Cubic Ta6SnSb from first principles

This crystal was modelled from Ta3Sn (Pm-3n) by making a 2 + 2 superlattice of Sn and Sb (111) planes.

Structure relaxed by LDA in the program VASP. Relaxed separately: the machine-learned potential PET-OMAD-S.

Computing times, on virtual CPUs of a shared server
Method | k-points | One run
LDA (VASP) | 6×6×6 | 2.9 min on 2 CPUs
PET-OMAD-S | n/a | under 1 s on 1 CPU
One run is the wall time to compute the 16-atom cell from scratch, at fixed geometry with those k-points, plus any analysis of its bands, orbitals and charges, which differs between methods.

The density of states is a broadened average over interpolated bands, and can be 20% or more from the value at the Fermi level itself. The orbitals' densities at the program's own Fermi level add up to more than the LDA density of states. Two such values in three are over 10% too low, and some by half.

The crystal is cubic (F4132). Its primitive cell in fractional coordinates:
a, b, c = 7.384, 7.384, 7.384 Å; α, β, γ = 120°, 90°, 120°
Sb 0 0 0
Sb 0.75 0.5 0.25
Sn 0.5 0 0.5
Sn 0.25 0.5 0.75
Ta 0.1247 0.75 0.125
Ta 0.6253 0.75 0.625
Ta 0.375 0.25 0.3747
Ta 0.875 0.25 0.8753
Ta 0.375 0.0003 0.8753
Ta 0.875 0.9997 0.3747
Ta 0.1247 0.9997 0.625
Ta 0.6253 0.0003 0.125
Ta 0.6253 0.5003 0.8753
Ta 0.1247 0.4997 0.3747
Ta 0.875 0.5003 0.625
Ta 0.375 0.4997 0.125

Property | LDA | PET-OMAD-S
Formation energy (eV/atom) | −0.114 | −0.122
Volume per atom (Å³) | 17.79 | 18.05
Bulk modulus (GPa) | n/a | 184
Density of states within 0.4 eV of E_F (states/eV per atom) | 0.68 | n/a

It has no band gap in LDA, and the states at the Fermi level are mainly Ta d.

At 0 K, PET-OMAD-S finds no imaginary vibration at the zone centre.